Relaxed structures: In3GaAl4Sb8

One point defect at a time was put into In3GaAl4Sb8: Sb-on-In antisite (site 2 of 3); O interstitial. The perfect cell has 32 atoms. Its lattice was held, and the atoms relaxed.

In3GaAl4Sb8 (Pm), relaxed in r2SCAN+D3(BJ):
{"group": "Pm", "cell": {"a": 7.694, "b": 4.443, "c": 14.719, "beta": 100.1}, "sites": [["Al", "1a", 0.2469, 0, 0.752], ["Al", "1a", 0.9993, 0, 0.9997], ["Al", "1b", 0.4996, 0.5, 0.0002], ["Al", "1b", 0.9985, 0.5, 0.4992], ["Ga", "1a", 0.7514, 0, 0.2481], ["In", "1a", 0.5028, 0, 0.4999], ["In", "1b", 0.2491, 0.5, 0.2467], ["In", "1b", 0.7544, 0.5, 0.7536], ["Sb", "1a", 0.049, 0, 0.1815], ["Sb", "1a", 0.3115, 0, 0.939], ["Sb", "1a", 0.5518, 0, 0.6921], ["Sb", "1a", 0.8234, 0, 0.4334], ["Sb", "1b", 0.0723, 0.5, 0.6851], ["Sb", "1b", 0.3006, 0.5, 0.4381], ["Sb", "1b", 0.5741, 0.5, 0.1857], ["Sb", "1b", 0.8154, 0.5, 0.946]]}

A neutral Sb-on-In antisite (site 2 of 3) in In3GaAl4Sb8 (Pm), 32-atom cell, relaxed in r2SCAN:
32
Lattice="-7.7361 4.4631 -0.0013 -7.7361 -4.4631 -0.0013 5.1598 0 14.5696" pbc="T T T"
Al -3.873 2.232 0
Sb -3.327 -2.232 2.562
Sb -7.863 -0.031 2.66
Sb -0.127 0.031 2.662
Sb -3.834 2.232 2.699
Sb -6.21 -2.232 3.546
In -6.5 2.232 3.6
Ga -10.323 -0.068 3.66
Ga -2.587 0.068 3.661
Sb -10.284 0.01 6.344
Sb -2.548 -0.01 6.346
Sb -6.649 -2.232 6.406
Sb -6.589 2.232 6.383
Al -1.337 -2.232 7.294
In -5.206 -0.008 7.291
In 2.531 0.008 7.292
Al -1.397 2.232 7.297
Sb -1.227 -2.232 9.993
Sb -1.184 2.232 9.975
Sb -5.263 0.009 10.086
Sb 2.473 -0.009 10.087
In -3.867 -2.232 10.973
Al -7.771 0.006 10.958
Al -0.035 -0.006 10.96
In -3.812 2.232 10.953
Sb -7.731 0.008 13.682
Sb 0.005 -0.008 13.683
Sb -3.809 2.232 13.745
Sb -3.869 -2.232 13.777
Al -6.386 2.232 14.512
Al -2.567 -4.447 14.566
Al -2.567 -0.016 14.566

A neutral Sb-on-In antisite (site 2 of 3) in In3GaAl4Sb8 (Pm), 32-atom cell, relaxed in PBEsol:
32
Lattice="-7.696 4.4482 0.0047 -7.696 -4.4482 0.0047 5.1218 0 14.4999" pbc="T T T"
Al -3.856 2.224 0.017
Sb -3.309 -2.224 2.595
Sb -7.881 -0.001 2.658
Sb -0.185 0.001 2.653
Sb -3.855 2.224 2.71
Sb -6.207 -2.224 3.421
In -6.502 2.224 3.606
Ga -10.318 -0.089 3.69
Ga -2.622 0.089 3.685
Sb -6.547 -2.224 6.271
Sb -2.511 -0.005 6.346
Sb -10.207 0.005 6.35
Sb -6.543 2.224 6.376
In 2.535 0.011 7.247
Al -1.327 2.224 7.233
Al -1.319 -2.224 7.279
In -5.161 -0.011 7.252
Sb -1.15 2.224 9.912
Sb -1.227 -2.224 9.965
Sb -5.241 0.001 10.036
Sb 2.455 -0.001 10.032
In -3.854 -2.224 10.941
Al -7.735 0.009 10.93
Al -0.039 -0.009 10.925
In -3.786 2.224 10.863
Sb -7.705 0.006 13.643
Sb -0.009 -0.006 13.638
Sb -3.861 -2.224 13.733
Sb -3.809 2.224 13.657
Al -2.576 -4.445 14.502
Al -2.576 -0.004 14.502
Al -6.369 2.224 14.46

A neutral Sb-on-In antisite (site 2 of 3) in In3GaAl4Sb8 (Pm), 32-atom cell, relaxed in r2SCAN+D3(BJ):
32
Lattice="-7.6936 4.4433 0.0044 -7.6936 -4.4433 0.0044 5.1207 0 14.4878" pbc="T T T"
Al -7.687 -4.427 0.01
Al -7.687 -0.016 0.01
Al -3.854 2.222 0.005
Sb -3.222 -2.222 2.533
Sb -7.82 -0.053 2.664
Sb -0.126 0.053 2.66
Sb -3.832 2.222 2.69
Sb -6.125 -2.222 3.512
In -6.487 2.222 3.582
Ga -10.277 -0.081 3.658
Ga -2.583 0.081 3.653
Sb -6.63 -2.222 6.343
Sb -10.243 0.011 6.325
Sb -2.549 -0.011 6.32
Sb -6.566 2.222 6.354
In 2.497 0.015 7.248
Al -1.342 -2.222 7.258
In -5.196 -0.015 7.252
Al -1.404 2.222 7.253
Sb -1.231 -2.222 9.943
Sb -1.172 2.222 9.916
Sb -5.244 0.01 10.035
Sb 2.449 -0.01 10.031
In -3.857 -2.222 10.921
Al -7.739 0.009 10.911
Al -0.046 -0.009 10.907
In -3.788 2.222 10.885
Sb -7.702 0.008 13.62
Sb -0.008 -0.008 13.616
Sb -3.86 -2.222 13.711
Sb -3.795 2.222 13.668
Al -6.361 2.222 14.435

A neutral O interstitial in In3GaAl4Sb8 (Pm), 32-atom cell, relaxed in r2SCAN:
33
Lattice="-7.7361 4.4631 -0.0013 -7.7361 -4.4631 -0.0013 5.1598 0 14.5696" pbc="T T T"
Al -7.724 -4.414 0.021
Al -11.594 -2.212 0.032
Al -7.707 0.018 0.044
Al -11.56 2.237 0.084
Sb -7.796 0.02 2.692
Sb -0.089 0.061 2.665
Sb -3.805 2.297 2.711
Sb -3.745 -2.213 2.79
Ga -2.578 0.085 3.578
In -6.473 2.284 3.635
In -6.426 -2.205 3.662
Ga -10.261 0.003 3.668
Sb -2.785 0.401 6.236
Sb -6.404 -2.139 6.448
Sb -10.156 -0.205 6.356
Sb -6.773 2.526 6.4
O -2.671 -1.404 6.974
In -5.041 -4.402 7.35
In -5.388 0.317 7.314
Al -8.865 -2.301 7.386
Al -9.145 2.015 7.436
Sb -1.115 -2.312 10.104
Sb -5.195 0.012 10.098
Sb 2.546 -0.004 10.143
Sb -1.137 2.188 10.085
In -3.776 -2.224 10.992
Al 0.039 -0.051 11.028
In -3.794 2.225 11.039
Al -7.673 -0.046 11.06
Sb 0.032 -0.006 13.746
Sb -3.855 -2.189 13.8
Sb -7.713 0.017 13.755
Sb -3.825 2.255 13.84

A neutral O interstitial in In3GaAl4Sb8 (Pm), 32-atom cell, relaxed in PBEsol:
33
Lattice="-7.696 4.4482 0.0047 -7.696 -4.4482 0.0047 5.1218 0 14.4999" pbc="T T T"
Al -7.684 -4.386 0.022
Al -11.536 -2.202 0.035
Al -7.66 0.022 0.05
Al -11.495 2.23 0.105
Sb -7.753 0.014 2.692
Sb -0.092 0.06 2.654
Sb -3.785 2.29 2.7
Sb -3.727 -2.208 2.795
Ga -2.57 0.087 3.57
In -6.439 2.275 3.615
In -6.396 -2.205 3.661
Ga -10.21 -0.001 3.66
Sb -2.792 0.388 6.22
Sb -10.09 -0.253 6.33
Sb -6.347 -2.116 6.435
Sb -6.769 2.578 6.362
O -2.739 -1.458 6.901
In -4.991 -4.375 7.323
In -5.398 0.368 7.282
Al -9.127 1.994 7.394
Al -1.099 2.109 7.373
Sb -1.109 -2.299 10.046
Sb -5.173 0.013 10.049
Sb 2.534 -0.004 10.096
Sb -1.137 2.182 10.058
In -3.756 -2.213 10.937
Al 0.035 -0.051 10.982
Al -7.638 -0.041 11.019
In -3.784 2.213 10.999
Sb -3.848 -2.169 13.732
Sb -7.682 0.025 13.704
Sb 0.029 -0.01 13.688
Sb -3.81 2.253 13.787

A neutral O interstitial in In3GaAl4Sb8 (Pm), 32-atom cell, relaxed in r2SCAN+D3(BJ):
33
Lattice="-7.6936 4.4433 0.0044 -7.6936 -4.4433 0.0044 5.1207 0 14.4878" pbc="T T T"
Al -7.681 -4.39 0.02
Al -11.53 -2.204 0.039
Al -7.661 0.018 0.047
Al -11.493 2.225 0.095
Sb -0.09 0.059 2.647
Sb -7.752 0.016 2.684
Sb -3.782 2.283 2.701
Sb -3.723 -2.208 2.784
In -6.39 -2.2 3.65
Ga -2.564 0.079 3.565
In -6.437 2.273 3.617
Ga -10.204 -0.001 3.657
Sb -2.781 0.395 6.208
Sb -10.097 -0.219 6.328
Sb -6.365 -2.118 6.422
Sb -6.764 2.548 6.364
O -2.705 -1.414 6.946
In -5.008 -4.373 7.312
In -5.38 0.345 7.271
Al -9.117 2.003 7.404
Al -1.118 2.136 7.355
Sb -1.11 -2.303 10.049
Sb -5.173 0.012 10.04
Sb -1.135 2.176 10.036
Sb 2.528 -0.004 10.086
In -3.759 -2.211 10.93
Al 0.034 -0.053 10.971
Al -7.635 -0.048 11.008
In -3.779 2.212 10.983
Sb -3.845 -2.174 13.725
Sb -7.679 0.018 13.689
Sb 0.026 -0.009 13.674
Sb -3.811 2.246 13.771
